Relaxed structures: In4As3P

In In4As3P, every In atom was replaced by Al or Ga. Each began in the structure of In4As3P, and the atoms and the lattice relaxed within its symmetry.

Ga4As3P (P-43m), held on the lattice of In4As3P, relaxed in PBE (VASP):
{"group": "P-43m", "cell": {"a": 6.133}, "sites": [["As", "3d", 0, 0, 0.5], ["Ga", "4e", 0.2545, 0.2545, 0.2545], ["P", "1b", 0.5, 0.5, 0.5]]}
